Monoclinic Au2AgPd7Sn2 from first principles

This crystal was modelled from AuAg4Sn (Amm2) by replacing 87.5% of the Ag by Pd in an ordered pattern.

Our DFT code relaxed the cell in PBEsol, with our DFT code's soft PAW datasets, plane waves to 420 eV, Gaussian smearing of 0.1 eV. That geometry also served for r2SCAN (VASP). A copy was also relaxed with the hybrid HSE06 (our DFT code).

Computing times, on virtual CPUs of a shared AMD EPYC server
Method | k-points | One run
PBEsol (our DFT code) | 6×6×4 | 1.7 min on 1 CPU
r2SCAN (VASP) | 6×6×4 | not given
MS-PBEl (VASP) | 6×6×4 | not given
HSE06 (our DFT code) | 6×6×4 | 3.4 min on 8 CPUs
One run is the wall time to compute the 12-atom cell from scratch, at fixed geometry with those k-points, plus any analysis of its bands, orbitals and charges, which differs between methods.

HSE06 tends to make a metal's bands too wide and its moments too large, so a GGA is often nearer to measurement. The density of states is a broadened average over interpolated bands, and can be 20% or more from the value at the Fermi level itself.

Formation energy (eV/atom): PBEsol gives −0.284, HSE06 gives −0.389
Volume per atom (Å³): PBEsol gives 16.02, HSE06 gives 16.47
Density of states within 0.4 eV of E_F (states/eV per atom): PBEsol gives 0.45, HSE06 gives 0.30, r2SCAN gives 0.40

It has no band gap in PBEsol. It has none in HSE06 either. The machine-learned potential MACE-MPA-0 has no result, as it relaxes the crystal to another structure.

Its PBEsol energy of mixing from AuAg4Sn and AuPd4Sn in the Amm2 structure is −15 meV/atom.

The crystal is monoclinic (Cm). Its primitive cell in extended XYZ format, in Å:
12
Lattice="4.533 3.0081 0.001 -4.533 3.0081 0.001 0 -1.5018 7.048" pbc="T T T"
Pd 4.504 3.011 0.051
Pd 0.029 3.011 0.051
Pd -0.003 4.516 2.42
Pd 0.003 1.508 2.419
Pd -2.267 1.521 5.463
Pd 2.267 1.479 5.448
Pd -2.267 3.004 3.009
Ag 2.267 3.016 3.14
Sn -2.267 1.522 0.713
Sn 2.267 1.484 0.733
Au 0.019 0.001 4.757
Au -0.019 3.01 4.758